Relaxed structures: MgZn3S2Se2

In MgZn3S2Se2, every Zn atom was replaced by Cd or Hg. Each began in the structure of MgZn3S2Se2, and the atoms and the lattice relaxed within its symmetry.

MgCd3S2Se2 (Amm2), held on the lattice of MgZn3S2Se2, relaxed in PBEsol (VASP):
{"group": "Amm2", "cell": {"a": 3.926, "b": 7.911, "c": 11.134}, "sites": [["Cd", "2a", 0, 0, 0.0422], ["Cd", "4e", 0.5, 0.189, 0.7522], ["Mg", "2a", 0, 0, 0.4325], ["S", "4d", 0, 0.2122, 0.8821], ["Se", "2b", 0.5, 0, 0.1863], ["Se", "2b", 0.5, 0, 0.5705]]}
